Relaxed structures: SrCdSn

In SrCdSn, every Sr atom was replaced by Ca or Ba. Each began in the structure of SrCdSn, and the atoms and the lattice relaxed within its symmetry.

SrCdSn (P63mc), relaxed in PBEsol (our DFT code):
{"group": "P6_3mc", "cell": {"a": 4.936, "c": 7.961}, "sites": [["Cd", "2b", "1/3", "2/3", 0.201], ["Sn", "2b", "1/3", "2/3", 0.7874], ["Sr", "2a", 0, 0, 0.4973]]}

SrCdSn (P63mc), relaxed in vdW-DF-cx (VASP):
{"group": "P6_3mc", "cell": {"a": 4.956, "c": 7.967}, "sites": [["Cd", "2b", "1/3", "2/3", 0.2012], ["Sn", "2b", "1/3", "2/3", 0.7869], ["Sr", "2a", 0, 0, 0.4975]]}

SrCdSn (P63mc), relaxed in rMS-RPBEl (VASP):
{"group": "P6_3mc", "cell": {"a": 5.003, "c": 8.291}, "sites": [["Cd", "2b", "1/3", "2/3", 0.206], ["Sn", "2b", "1/3", "2/3", 0.7839], ["Sr", "2a", 0, 0, 0.4958]]}

SrCdSn (P63mc), relaxed in WC (SIESTA):
{"group": "P6_3mc", "cell": {"a": 4.936, "c": 7.899}, "sites": [["Cd", "2b", "1/3", "2/3", 0.2001], ["Sn", "2b", "1/3", "2/3", 0.7869], ["Sr", "2a", 0, 0, 0.4986]]}

CaCdSn (P63mc), relaxed in PBEsol (our DFT code):
{"group": "P6_3mc", "cell": {"a": 4.82, "c": 7.611}, "sites": [["Ca", "2a", 0, 0, 0.4988], ["Cd", "2b", "1/3", "2/3", 0.1959], ["Sn", "2b", "1/3", "2/3", 0.7909]]}

CaCdSn (P63mc), relaxed in vdW-DF-cx (VASP):
{"group": "P6_3mc", "cell": {"a": 4.835, "c": 7.625}, "sites": [["Ca", "2a", 0, 0, 0.4991], ["Cd", "2b", "1/3", "2/3", 0.196], ["Sn", "2b", "1/3", "2/3", 0.7906]]}

CaCdSn (P63mc), relaxed in r2SCAN (our DFT code):
{"group": "P6_3mc", "cell": {"a": 4.856, "c": 7.776}, "sites": [["Ca", "2a", 0, 0, 0.4985], ["Cd", "2b", "1/3", "2/3", 0.1944], ["Sn", "2b", "1/3", "2/3", 0.7927]]}

CaCdSn (P63mc), relaxed in rMS-RPBEl (VASP):
{"group": "P6_3mc", "cell": {"a": 4.897, "c": 7.808}, "sites": [["Ca", "2a", 0, 0, 0.4988], ["Cd", "2b", "1/3", "2/3", 0.1975], ["Sn", "2b", "1/3", "2/3", 0.7894]]}

CaCdSn (P63mc), relaxed in HSE06 (our DFT code):
{"group": "P6_3mc", "cell": {"a": 4.876, "c": 7.772}, "sites": [["Ca", "2a", 0, 0, 0.4975], ["Cd", "2b", "1/3", "2/3", 0.1956], ["Sn", "2b", "1/3", "2/3", 0.7926]]}

CaCdSn (P63mc), relaxed in WC (SIESTA):
{"group": "P6_3mc", "cell": {"a": 4.827, "c": 7.56}, "sites": [["Ca", "2a", 0, 0, 0.4994], ["Cd", "2b", "1/3", "2/3", 0.1958], ["Sn", "2b", "1/3", "2/3", 0.7906]]}

BaCdSn (P63mc), relaxed in vdW-DF-cx (VASP):
{"group": "P6_3mc", "cell": {"a": 5.091, "c": 8.319}, "sites": [["Ba", "2a", 0, 0, 0.4947], ["Cd", "2b", "1/3", "2/3", 0.2072], ["Sn", "2b", "1/3", "2/3", 0.7838]]}

BaCdSn (P63mc), relaxed in WC (SIESTA):
{"group": "P6_3mc", "cell": {"a": 5.051, "c": 8.355}, "sites": [["Ba", "2a", 0, 0, 0.496], ["Cd", "2b", "1/3", "2/3", 0.2089], ["Sn", "2b", "1/3", "2/3", 0.7808]]}

CaCdSn (P63mc), held on the lattice of SrCdSn, relaxed in PBEsol (our DFT code):
{"group": "P6_3mc", "cell": {"a": 4.936, "c": 7.961}, "sites": [["Ca", "2a", 0, 0, 0.4979], ["Cd", "2b", "1/3", "2/3", 0.195], ["Sn", "2b", "1/3", "2/3", 0.7927]]}

CaCdSn (P63mc), held on the lattice of SrCdSn, relaxed in vdW-DF-cx (VASP):
{"group": "P6_3mc", "cell": {"a": 4.956, "c": 7.967}, "sites": [["Ca", "2a", 0, 0, 0.4984], ["Cd", "2b", "1/3", "2/3", 0.1948], ["Sn", "2b", "1/3", "2/3", 0.7925]]}

CaCdSn (P63mc), held on the lattice of SrCdSn, relaxed in r2SCAN (our DFT code):
{"group": "P6_3mc", "cell": {"a": 4.971, "c": 8.202}, "sites": [["Ca", "2a", 0, 0, 0.4962], ["Cd", "2b", "1/3", "2/3", 0.1954], ["Sn", "2b", "1/3", "2/3", 0.7942]]}

CaCdSn (P63mc), held on the lattice of SrCdSn, relaxed in rMS-RPBEl (VASP):
{"group": "P6_3mc", "cell": {"a": 5.002, "c": 8.295}, "sites": [["Ca", "2a", 0, 0, 0.4982], ["Cd", "2b", "1/3", "2/3", 0.1984], ["Sn", "2b", "1/3", "2/3", 0.789]]}

CaCdSn (P63mc), held on the lattice of SrCdSn, relaxed in HSE06 (our DFT code):
{"group": "P6_3mc", "cell": {"a": 4.989, "c": 8.157}, "sites": [["Ca", "2a", 0, 0, 0.4953], ["Cd", "2b", "1/3", "2/3", 0.1962], ["Sn", "2b", "1/3", "2/3", 0.7942]]}

CaCdSn (P63mc), held on the lattice of SrCdSn, relaxed in WC (SIESTA):
{"group": "P6_3mc", "cell": {"a": 4.936, "c": 7.901}, "sites": [["Ca", "2a", 0, 0, 0.4989], ["Cd", "2b", "1/3", "2/3", 0.1949], ["Sn", "2b", "1/3", "2/3", 0.7919]]}
